Relaxed structures from a DFT study of interstitial Na in Dy2O3 (Ia-3)

They can include metastable forms and reference structures, such as a clean host or a free molecule. Learned potentials proposed many of the starting structures, and made any amorphous part.

A periodic cell (Dy32NaO48, charge -1), relaxed in HSE06:
81
Lattice="0 0 -10.5989 0 10.5989 0 10.5989 0 0" pbc="T T T"
Dy 5.255 0.021 -10.586
Dy 7.951 2.313 -10.596
Dy 0.018 5.255 -10.584
Dy 2.654 8.294 -10.584
O 3.693 1.381 -9.504
O 6.803 3.935 -9.55
O 1.523 6.642 -9.54
Na 1.246 1.246 -9.36
O 9.048 9.188 -9.45
O 9.565 1.484 -9.241
O 1.1 3.693 -9.224
O 6.347 6.818 -9.233
O 4.249 9.104 -9.189
O 6.641 1.065 -9.081
O 3.947 4.277 -9.134
O 9.257 6.329 -9.123
O 1.363 9.565 -9.121
Dy 5.29 2.663 -8.281
Dy 0.008 7.951 -8.291
Dy 8.294 0.021 -7.95
Dy 7.605 5.346 -7.983
Dy 2.323 5.29 -7.942
Dy 3.065 10.508 -7.851
Dy 5.328 7.933 -7.605
Dy 10.508 2.753 -7.54
O 1.38 1.1 -6.911
O 9.195 4.327 -6.763
O 3.927 6.332 -6.794
O 6.671 9.567 -6.794
O 4.276 1.47 -6.657
O 6.332 3.81 -6.677
O 1.055 6.803 -6.67
O 9.578 9.114 -6.695
O 9.104 1.416 -6.355
O 6.799 6.675 -6.352
O 1.47 3.948 -6.328
O 3.842 9.196 -6.277
Dy 0.02 0.019 -5.35
Dy 2.662 2.324 -5.314
Dy 7.932 2.999 -5.277
Dy 5.311 5.312 -5.293
Dy 0.001 5.357 -5.252
Dy 2.621 7.606 -5.259
Dy 7.957 8.318 -5.32
Dy 5.352 0.002 -5.248
O 6.818 1.372 -4.257
O 3.81 3.928 -4.272
O 9.073 6.698 -4.254
O 1.481 9.258 -4.276
O 1.064 1.524 -3.963
O 9.2 9.664 -3.983
O 9.567 3.811 -3.933
O 4.253 6.799 -3.93
O 6.35 9.073 -3.906
O 3.934 1.055 -3.802
O 6.675 4.253 -3.805
O 1.371 6.347 -3.787
Dy 5.345 2.621 -2.999
Dy 10.442 8.065 -2.937
Dy 2.313 0.009 -2.653
Dy 2.999 5.328 -2.672
Dy 8.317 5.285 -2.647
Dy 7.667 10.443 -2.54
Dy 0.021 2.655 -2.31
Dy 5.284 7.957 -2.287
O 9.188 1.155 -1.556
O 1.416 4.25 -1.5
O 6.698 6.35 -1.532
O 3.909 9.579 -1.491
O 4.327 3.842 -1.409
O 9.664 6.621 -1.404
O 1.155 9.049 -1.416
O 6.329 1.482 -1.347
O 1.484 1.363 -1.039
O 9.114 3.909 -1.026
O 3.811 6.672 -1.037
O 6.62 9.2 -0.94
Dy 10.298 10.298 -0.306
Dy 8.064 7.667 -0.162
Dy 2.753 3.066 -0.096
Dy 5.356 5.353 -0.004

A periodic cell (Dy32NaO48, net moment 1 μB), relaxed in HSE06:
81
Lattice="0 0 -10.5989 0 10.5989 0 10.5989 0 0" pbc="T T T"
Dy 5.273 0.014 -10.587
Dy 7.953 2.314 -10.594
Dy 0.017 5.273 -10.591
Dy 2.655 8.298 -10.589
O 6.802 3.933 -9.552
O 3.707 1.377 -9.519
O 1.517 6.654 -9.542
O 9.049 9.187 -9.48
Na 1.275 1.276 -9.329
O 9.589 1.466 -9.252
O 1.085 3.708 -9.228
O 6.364 6.818 -9.242
O 4.257 9.098 -9.197
O 6.654 1.062 -9.087
O 3.941 4.274 -9.138
O 9.25 6.329 -9.111
O 1.353 9.589 -9.139
Dy 5.29 2.659 -8.287
Dy 0.01 7.954 -8.291
Dy 7.603 5.327 -7.968
Dy 8.297 0.016 -7.949
Dy 2.318 5.29 -7.946
Dy 3.07 10.509 -7.859
Dy 5.331 7.932 -7.604
Dy 10.508 2.746 -7.535
O 1.376 1.085 -6.897
O 9.193 4.316 -6.76
O 3.931 6.332 -6.803
O 6.676 9.564 -6.795
O 4.273 1.467 -6.663
O 6.331 3.802 -6.674
O 1.052 6.803 -6.672
O 9.576 9.116 -6.687
O 6.802 6.673 -6.35
O 9.097 1.407 -6.348
O 1.467 3.941 -6.331
O 3.845 9.193 -6.289
Dy 0.014 0.017 -5.331
Dy 2.659 2.318 -5.314
Dy 7.931 3.001 -5.274
Dy 5.308 5.309 -5.296
Dy 10.596 5.342 -5.265
Dy 2.636 7.603 -5.277
Dy 7.96 8.308 -5.319
Dy 5.339 10.596 -5.262
O 3.802 3.931 -4.273
O 1.493 9.251 -4.275
O 6.818 1.362 -4.24
O 9.078 6.688 -4.248
O 1.062 1.518 -3.951
O 9.564 3.809 -3.929
O 4.254 6.803 -3.932
O 6.357 9.078 -3.916
O 9.22 9.617 -3.911
O 3.933 1.052 -3.802
O 6.673 4.254 -3.802
O 1.362 6.364 -3.786
Dy 5.327 2.636 -3.002
Dy 10.522 8.005 -2.978
Dy 2.314 0.01 -2.651
Dy 3 5.331 -2.673
Dy 8.308 5.286 -2.644
Dy 7.627 10.522 -2.6
Dy 0.016 2.656 -2.307
Dy 5.286 7.961 -2.296
O 9.187 1.125 -1.555
O 1.407 4.257 -1.507
O 6.688 6.357 -1.527
O 3.917 9.577 -1.489
O 6.329 1.494 -1.354
O 4.315 3.845 -1.412
O 9.616 6.693 -1.384
O 1.125 9.05 -1.418
O 1.465 1.353 -1.016
O 9.116 3.918 -1.028
O 3.809 6.676 -1.04
O 6.693 9.22 -0.988
Dy 10.335 10.335 -0.269
Dy 2.746 3.07 -0.096
Dy 8.004 7.627 -0.082
Dy 5.342 5.34 -0.009

A periodic cell (Dy32NaO48, charge +1), relaxed in DD-RSH-CAM:
81
Lattice="0 0 -10.5989 0 10.5989 0 10.5989 0 0" pbc="T T T"
Dy 0.005 5.297 -10.577
Dy 5.307 10.59 -10.591
O 3.807 1.373 -9.56
O 6.775 3.919 -9.576
O 1.517 6.675 -9.544
O 9.06 9.223 -9.502
O 9.543 1.517 -9.223
O 1.054 3.802 -9.218
O 6.397 6.836 -9.224
O 4.235 9.093 -9.229
O 6.669 1.063 -9.094
O 3.93 4.269 -9.109
O 9.224 6.396 -9.059
O 1.379 9.574 -9.122
Dy 5.275 2.65 -8.297
Dy 0.109 7.966 -8.292
Dy 2.986 0.016 -7.958
Dy 7.603 5.189 -7.966
Dy 8.293 0.105 -7.932
Dy 2.314 5.282 -7.94
Na 7.95 7.946 -7.947
Dy 0.025 2.647 -7.598
Dy 5.192 7.931 -7.605
O 1.369 1.028 -6.788
O 9.229 4.233 -6.804
O 3.921 6.323 -6.775
O 6.673 9.5 -6.837
O 4.244 1.496 -6.679
O 6.354 3.78 -6.674
O 1.064 6.803 -6.668
O 9.502 9.059 -6.672
O 6.837 6.672 -6.395
O 3.781 9.221 -6.353
O 9.121 1.377 -6.323
O 1.492 3.925 -6.338
Dy 5.294 0.002 -5.32
Dy 2.647 2.305 -5.291
Dy 7.958 2.986 -5.281
Dy 5.32 5.293 -5.296
Dy 10.591 5.305 -5.306
Dy 2.648 7.598 -5.275
Dy 0.003 10.577 -5.294
Dy 7.93 8.293 -5.191
O 6.788 1.368 -4.27
O 3.814 3.927 -4.26
O 9.094 6.668 -4.234
O 1.497 9.218 -4.243
O 1.039 1.483 -3.927
O 9.561 3.806 -3.925
O 4.269 6.787 -3.93
O 6.322 9.122 -3.919
O 3.927 1.036 -3.814
O 6.678 4.244 -3.8
O 1.372 6.337 -3.807
O 9.222 9.543 -3.781
Dy 5.291 2.647 -2.993
Dy 0.017 7.939 -2.985
Dy 2.991 5.29 -2.652
Dy 2.306 0.008 -2.647
Dy 7.599 0.025 -2.649
Dy 8.299 5.272 -2.65
Dy 0.007 2.651 -2.308
Dy 5.281 7.957 -2.313
O 9.22 1.054 -1.496
O 1.37 4.261 -1.484
O 6.675 6.353 -1.518
O 3.925 9.559 -1.491
O 6.335 1.49 -1.373
O 4.26 3.815 -1.371
O 9.574 6.775 -1.379
O 1.029 9.108 -1.368
O 3.801 6.678 -1.055
O 6.803 9.227 -1.065
O 1.483 1.371 -1.037
O 9.11 3.929 -1.028
Dy 7.966 7.604 -0.106
Dy 10.578 0.003 -0.001
Dy 7.938 2.312 -0.018
Dy 2.651 2.993 -0.007
Dy 5.295 5.319 -0.004
Dy 2.65 8.297 -0.024

A periodic cell (Dy32NaO48, charge -1), relaxed in DD-RSH-CAM:
81
Lattice="0 0 -10.5989 0 10.5989 0 10.5989 0 0" pbc="T T T"
Dy 5.256 0.02 -10.585
Dy 7.953 2.314 -10.596
Dy 0.019 5.256 -10.585
Dy 2.654 8.294 -10.585
O 3.692 1.381 -9.502
O 6.8 3.933 -9.547
O 1.521 6.645 -9.537
Na 1.245 1.245 -9.361
O 9.052 9.189 -9.446
O 9.569 1.48 -9.241
O 1.102 3.693 -9.224
O 6.347 6.813 -9.231
O 4.246 9.107 -9.188
O 6.644 1.068 -9.084
O 3.945 4.273 -9.136
O 9.257 6.331 -9.124
O 1.363 9.57 -9.124
Dy 5.29 2.662 -8.28
Dy 0.008 7.953 -8.29
Dy 8.293 0.02 -7.95
Dy 7.607 5.345 -7.982
Dy 2.324 5.29 -7.942
Dy 3.061 10.512 -7.854
Dy 5.327 7.934 -7.607
Dy 10.512 2.75 -7.543
O 1.381 1.102 -6.911
O 9.196 4.322 -6.763
O 3.926 6.335 -6.793
O 6.672 9.565 -6.792
O 4.273 1.469 -6.659
O 6.334 3.812 -6.678
O 1.057 6.801 -6.671
O 9.576 9.116 -6.696
O 9.107 1.417 -6.359
O 6.796 6.676 -6.354
O 1.468 3.946 -6.331
O 3.841 9.197 -6.283
Dy 0.019 0.019 -5.348
Dy 2.662 2.325 -5.314
Dy 7.933 2.998 -5.277
Dy 5.311 5.312 -5.293
Dy 0.001 5.355 -5.254
Dy 2.622 7.608 -5.26
Dy 7.957 8.316 -5.319
Dy 5.35 0.001 -5.249
O 6.813 1.374 -4.257
O 3.812 3.926 -4.27
O 9.076 6.698 -4.253
O 1.48 9.258 -4.274
O 1.067 1.521 -3.96
O 9.2 9.661 -3.987
O 9.565 3.813 -3.932
O 4.25 6.796 -3.929
O 6.351 9.077 -3.907
O 3.933 1.058 -3.804
O 6.676 4.25 -3.808
O 1.373 6.347 -3.791
Dy 5.344 2.622 -2.997
Dy 10.445 8.062 -2.935
Dy 2.314 0.009 -2.652
Dy 2.997 5.327 -2.671
Dy 8.315 5.286 -2.648
Dy 7.669 10.446 -2.542
Dy 0.02 2.655 -2.311
Dy 5.285 7.957 -2.289
O 9.189 1.159 -1.551
O 1.417 4.246 -1.497
O 6.697 6.351 -1.528
O 3.908 9.577 -1.489
O 4.321 3.842 -1.408
O 9.661 6.617 -1.404
O 1.158 9.053 -1.416
O 6.331 1.481 -1.347
O 1.48 1.363 -1.035
O 9.116 3.909 -1.028
O 3.812 6.672 -1.04
O 6.617 9.2 -0.943
Dy 10.305 10.305 -0.299
Dy 8.062 7.67 -0.159
Dy 2.75 3.062 -0.093
Dy 5.355 5.351 -0.005

A periodic cell (Dy32NaO48, net moment 1 μB), relaxed in DD-RSH-CAM:
81
Lattice="0 0 -10.5989 0 10.5989 0 10.5989 0 0" pbc="T T T"
Dy 5.274 0.013 -10.588
Dy 7.955 2.315 -10.594
Dy 0.016 5.274 -10.591
Dy 2.655 8.297 -10.589
O 3.707 1.377 -9.517
O 6.8 3.932 -9.55
O 1.514 6.657 -9.54
O 9.054 9.188 -9.477
Na 1.275 1.276 -9.33
O 9.594 1.462 -9.252
O 1.087 3.707 -9.228
O 6.365 6.815 -9.241
O 4.253 9.101 -9.197
O 6.656 1.065 -9.09
O 3.939 4.271 -9.139
O 9.25 6.332 -9.112
O 1.353 9.594 -9.143
Dy 5.29 2.659 -8.285
Dy 0.01 7.955 -8.29
Dy 7.604 5.327 -7.968
Dy 8.297 0.015 -7.949
Dy 2.319 5.291 -7.946
Dy 3.066 10.512 -7.861
Dy 5.329 7.933 -7.606
Dy 10.512 2.743 -7.538
O 1.376 1.088 -6.897
O 9.194 4.311 -6.76
O 3.929 6.334 -6.8
O 6.676 9.562 -6.794
O 4.27 1.466 -6.665
O 6.333 3.805 -6.675
O 1.054 6.8 -6.673
O 9.574 9.118 -6.688
O 9.101 1.408 -6.352
O 6.799 6.674 -6.354
O 1.465 3.94 -6.334
O 3.845 9.194 -6.294
Dy 0.013 0.017 -5.33
Dy 2.659 2.319 -5.314
Dy 7.933 2.998 -5.275
Dy 5.308 5.309 -5.296
Dy 10.595 5.341 -5.266
Dy 2.636 7.605 -5.278
Dy 7.96 8.307 -5.318
Dy 5.338 10.596 -5.263
O 3.804 3.93 -4.271
O 1.492 9.251 -4.273
O 6.814 1.364 -4.239
O 9.08 6.688 -4.246
O 1.065 1.515 -3.948
O 9.562 3.811 -3.928
O 4.251 6.8 -3.931
O 6.358 9.081 -3.916
O 9.22 9.614 -3.915
O 3.931 1.055 -3.805
O 6.674 4.251 -3.805
O 1.363 6.365 -3.79
Dy 5.327 2.637 -3
Dy 10.523 8.003 -2.976
Dy 2.998 5.33 -2.672
Dy 2.315 0.01 -2.649
Dy 8.306 5.286 -2.644
Dy 7.629 10.524 -2.601
Dy 0.015 2.656 -2.308
Dy 5.286 7.96 -2.298
O 9.187 1.127 -1.551
O 1.408 4.253 -1.503
O 6.688 6.359 -1.524
O 3.916 9.575 -1.486
O 6.332 1.492 -1.354
O 4.311 3.845 -1.411
O 9.613 6.69 -1.384
O 1.127 9.054 -1.417
O 1.462 1.353 -1.011
O 9.118 3.917 -1.03
O 3.811 6.677 -1.043
O 6.689 9.22 -0.991
Dy 10.341 10.341 -0.263
Dy 2.743 3.067 -0.093
Dy 8.003 7.629 -0.081
Dy 5.341 5.338 -0.009
